Relaxed structures: Hf2PtNiGe2

In Hf2PtNiGe2, one Ni atom in 4 was replaced by Cu, Ag or Au. All runs used one cell of 24 atoms, in which the atoms and the lattice relaxed.

Hf2PtNiGe2 (P-4m2), relaxed in PBE (Quantum ESPRESSO):
{"group": "P-4m2", "cell": {"a": 4.252, "c": 6.094}, "sites": [["Ge", "2g", 0, 0.5, 0.7598], ["Hf", "2g", 0, 0.5, 0.2352], ["Ni", "1a", 0, 0, 0], ["Pt", "1c", 0.5, 0.5, 0.5]]}

Cu substituting for Ni in Hf2PtNiGe2 (P-4m2), 1 in 4, relaxed in PBE (Quantum ESPRESSO):
{"group": "I-4m2", "cell": {"a": 8.508, "c": 12.233}, "sites": [["Cu", "2a", 0, 0, 0], ["Ge", "8i", 0, 0.249, 0.3815], ["Ge", "8i", 0, 0.2529, 0.8797], ["Hf", "8i", 0, 0.2491, 0.6173], ["Hf", "8i", 0, 0.2543, 0.1186], ["Ni", "2b", 0, 0, 0.5], ["Ni", "4f", 0, 0.5, 0], ["Pt", "8h", 0.2495, 0.2505, 0.25]]}

Ag substituting for Ni in Hf2PtNiGe2 (P-4m2), 1 in 4, spin-polarized, relaxed in PBE (Quantum ESPRESSO):
{"group": "I-4m2", "cell": {"a": 8.585, "c": 12.232}, "sites": [["Ag", "2a", 0, 0, 0], ["Ge", "8i", 0, 0.2472, 0.3817], ["Ge", "8i", 0, 0.2596, 0.8775], ["Hf", "8i", 0, 0.2492, 0.6182], ["Hf", "8i", 0, 0.262, 0.1219], ["Ni", "2b", 0, 0, 0.5], ["Ni", "4f", 0, 0.5, 0.5005], ["Pt", "8h", 0.2493, 0.2507, 0.25]]}

Au substituting for Ni in Hf2PtNiGe2 (P-4m2), 1 in 4, spin-polarized, relaxed in PBE (Quantum ESPRESSO):
{"group": "I-4m2", "cell": {"a": 8.593, "c": 12.233}, "sites": [["Au", "2a", 0, 0, 0], ["Ge", "8i", 0, 0.2475, 0.3816], ["Ge", "8i", 0, 0.2617, 0.8765], ["Hf", "8i", 0, 0.2486, 0.6179], ["Hf", "8i", 0, 0.2617, 0.1219], ["Ni", "2b", 0, 0, 0.5], ["Ni", "4f", 0, 0.5, 0.5007], ["Pt", "8h", 0.2495, 0.2505, 0.25]]}
